Relaxed structures: Ti2Pt2SSe7

One point defect at a time was put into Ti2Pt2SSe7: S-on-Se antisite (site 2 of 7); S-on-Se antisite (site 4 of 7); Pt vacancy (site 2 of 2). The perfect cell has 36 atoms. Its lattice was held, and the atoms relaxed.

Ti2Pt2SSe7 (P3m1), relaxed in r2SCAN+D3(BJ):
{"group": "P3m1", "cell": {"a": 3.624, "c": 22.659}, "sites": [["Pt", "1b", "1/3", "2/3", 0.2481], ["Pt", "1b", "1/3", "2/3", 0.7507], ["S", "1a", 0, 0, 0.0618], ["Se", "1a", 0, 0, 0.3076], ["Se", "1a", 0, 0, 0.5649], ["Se", "1a", 0, 0, 0.8104], ["Se", "1c", "2/3", "1/3", 0.1883], ["Se", "1c", "2/3", "1/3", 0.4339], ["Se", "1c", "2/3", "1/3", 0.691], ["Se", "1c", "2/3", "1/3", 0.9383], ["Ti", "1b", "1/3", "2/3", 0.0057], ["Ti", "1b", "1/3", "2/3", 0.4994]]}

Ti2Pt2SSe7 (P3m1), relaxed in rVV10:
{"group": "P3m1", "cell": {"a": 3.694, "c": 22.551}, "sites": [["Pt", "1c", "2/3", "1/3", 0.2488], ["Pt", "1c", "2/3", "1/3", 0.752], ["S", "1a", 0, 0, 0.9381], ["Se", "1a", 0, 0, 0.1874], ["Se", "1a", 0, 0, 0.4338], ["Se", "1a", 0, 0, 0.6909], ["Se", "1b", "1/3", "2/3", 0.0633], ["Se", "1b", "1/3", "2/3", 0.3101], ["Se", "1b", "1/3", "2/3", 0.5672], ["Se", "1b", "1/3", "2/3", 0.8135], ["Ti", "1c", "2/3", "1/3", 0.5005], ["Ti", "1c", "2/3", "1/3", 0.9944]]}

A neutral S-on-Se antisite (site 2 of 7) in Ti2Pt2SSe7 (P3m1), 36-atom cell, relaxed in r2SCAN+D3(BJ):
{"group": "P31m", "cell": {"a": 6.277, "c": 22.659}, "sites": [["Pt", "3c", 0, 0.6664, 0.2483], ["Pt", "3c", 0, 0.6667, 0.7526], ["S", "1a", 0, 0, 0.0556], ["S", "3c", 0, 0.3372, 0.9394], ["Se", "1a", 0, 0, 0.3077], ["Se", "1a", 0, 0, 0.5659], ["Se", "1a", 0, 0, 0.8124], ["Se", "2b", "1/3", "2/3", 0.0629], ["Se", "2b", "1/3", "2/3", 0.308], ["Se", "2b", "1/3", "2/3", 0.5659], ["Se", "2b", "1/3", "2/3", 0.8124], ["Se", "3c", 0, 0.3324, 0.1885], ["Se", "3c", 0, 0.3333, 0.693], ["Se", "3c", 0, 0.3334, 0.4349], ["Ti", "3c", 0, 0.6667, 0.5004], ["Ti", "3c", 0, 0.6733, 0.9961]]}

A neutral S-on-Se antisite (site 2 of 7) in Ti2Pt2SSe7 (P3m1), 36-atom cell, relaxed in rVV10:
{"group": "P31m", "cell": {"a": 6.399, "c": 22.551}, "sites": [["Pt", "3c", 0, 0.6663, 0.2478], ["Pt", "3c", 0, 0.6667, 0.7528], ["S", "1a", 0, 0, 0.0567], ["S", "3c", 0, 0.3379, 0.9392], ["Se", "1a", 0, 0, 0.3088], ["Se", "1a", 0, 0, 0.567], ["Se", "1a", 0, 0, 0.8142], ["Se", "2b", "1/3", "2/3", 0.0643], ["Se", "2b", "1/3", "2/3", 0.3092], ["Se", "2b", "1/3", "2/3", 0.5671], ["Se", "2b", "1/3", "2/3", 0.8143], ["Se", "3c", 0, 0.3323, 0.1864], ["Se", "3c", 0, 0.3333, 0.6916], ["Se", "3c", 0, 0.3335, 0.4336], ["Ti", "3c", 0, 0.6667, 0.5003], ["Ti", "3c", 0, 0.6758, 0.9962]]}

A neutral S-on-Se antisite (site 4 of 7) in Ti2Pt2SSe7 (P3m1), 36-atom cell, relaxed in r2SCAN+D3(BJ):
{"group": "P31m", "cell": {"a": 6.277, "c": 22.659}, "sites": [["Pt", "3c", 0, 0.6667, 0.7515], ["Pt", "3c", 0, 0.6708, 0.2509], ["S", "1a", 0, 0, 0.3043], ["S", "3c", 0, 0.3332, 0.9388], ["Se", "1a", 0, 0, 0.0625], ["Se", "1a", 0, 0, 0.565], ["Se", "1a", 0, 0, 0.8114], ["Se", "2b", "1/3", "2/3", 0.0622], ["Se", "2b", "1/3", "2/3", 0.3104], ["Se", "2b", "1/3", "2/3", 0.565], ["Se", "2b", "1/3", "2/3", 0.8114], ["Se", "3c", 0, 0.3329, 0.434], ["Se", "3c", 0, 0.3333, 0.692], ["Se", "3c", 0, 0.3371, 0.1914], ["Ti", "3c", 0, 0.6665, 0.4995], ["Ti", "3c", 0, 0.6666, 0.9949]]}

A neutral S-on-Se antisite (site 4 of 7) in Ti2Pt2SSe7 (P3m1), 36-atom cell, relaxed in rVV10:
{"group": "P31m", "cell": {"a": 6.399, "c": 22.551}, "sites": [["Pt", "3c", 0, 0.6667, 0.7515], ["Pt", "3c", 0, 0.6711, 0.2506], ["S", "1a", 0, 0, 0.3052], ["S", "3c", 0, 0.3332, 0.9386], ["Se", "1a", 0, 0, 0.0641], ["Se", "1a", 0, 0, 0.5661], ["Se", "1a", 0, 0, 0.813], ["Se", "2b", "1/3", "2/3", 0.0638], ["Se", "2b", "1/3", "2/3", 0.3117], ["Se", "2b", "1/3", "2/3", 0.5662], ["Se", "2b", "1/3", "2/3", 0.813], ["Se", "3c", 0, 0.333, 0.4328], ["Se", "3c", 0, 0.3333, 0.6903], ["Se", "3c", 0, 0.3375, 0.1895], ["Ti", "3c", 0, 0.6663, 0.4994], ["Ti", "3c", 0, 0.6666, 0.9949]]}

A neutral Pt vacancy (site 2 of 2) in Ti2Pt2SSe7 (P3m1), 36-atom cell, relaxed in r2SCAN+D3(BJ):
35
Lattice="0 6.2768 0 -5.4359 -3.1384 0 0 0 22.6594" pbc="T T T"
Se -3.642 -1.952 1.378
Se -1.829 1.186 1.379
Se -0.018 4.306 1.382
Se -3.638 -0.031 4.283
Se -1.827 3.107 4.283
Se -0.015 6.245 4.283
Pt -3.639 2.058 5.635
Pt -0.015 2.058 5.635
Pt -1.826 5.197 5.635
Se -1.827 1.01 6.988
Se -3.639 4.149 6.988
Se -0.015 4.148 6.988
Se -3.629 -0.201 9.887
Se -1.822 2.937 9.887
Se -0.008 6.091 9.883
Ti -3.636 1.877 11.351
Ti -0.007 1.883 11.381
Ti -1.812 5.015 11.351
Se -0.008 3.986 12.836
Se -1.827 0.843 12.867
Se -3.623 3.982 12.864
Se -5.417 2.924 15.438
Se -3.835 -0.189 16.064
Se -1.559 2.949 16.066
Pt -1.68 -0.939 17.038
Pt -3.716 2.199 17.035
Se -3.842 -1.694 18.01
Se -1.556 1.446 18.011
Se -5.415 1.49 18.634
S -3.636 0.146 21.233
S -1.835 3.285 21.23
S -0.018 0.137 21.267
Ti -1.827 -0.894 22.539
Ti -3.639 2.244 22.542
Ti -0.016 2.237 22.475

A neutral Pt vacancy (site 2 of 2) in Ti2Pt2SSe7 (P3m1), 36-atom cell, relaxed in rVV10:
35
Lattice="0 6.3987 0 -5.5414 -3.1993 0 0 0 22.5514" pbc="T T T"
Se -3.719 -2.051 1.407
Se -1.867 1.149 1.409
Se -0.022 4.332 1.412
Se -3.71 -0.034 4.212
Se -1.865 3.165 4.212
Se -0.017 6.364 4.212
Pt -3.712 2.097 5.594
Pt -0.017 2.097 5.594
Pt -1.864 5.297 5.594
Se -1.864 1.03 6.979
Se -3.711 4.229 6.978
Se -0.017 4.229 6.979
Se -3.706 -0.157 9.809
Se -1.859 3.042 9.809
Se -0.012 6.257 9.802
Ti -3.704 1.947 11.29
Ti -0.006 1.948 11.325
Ti -1.846 5.147 11.29
Se -1.868 0.909 12.827
Se -3.696 4.109 12.823
Se -0.012 4.118 12.8
Se -5.516 3.042 15.356
Se -3.898 -0.178 15.948
Se -1.585 3.021 15.951
Pt -1.71 -0.944 16.965
Pt -3.776 2.255 16.961
Se -3.908 -1.716 17.977
Se -1.58 1.485 17.978
Se -5.512 1.493 18.57
S -3.71 0.09 21.129
S -1.873 3.29 21.126
S -0.022 0.079 21.167
Ti -1.868 -0.963 22.434
Ti -3.703 2.236 22.437
Ti -0.017 2.241 22.366
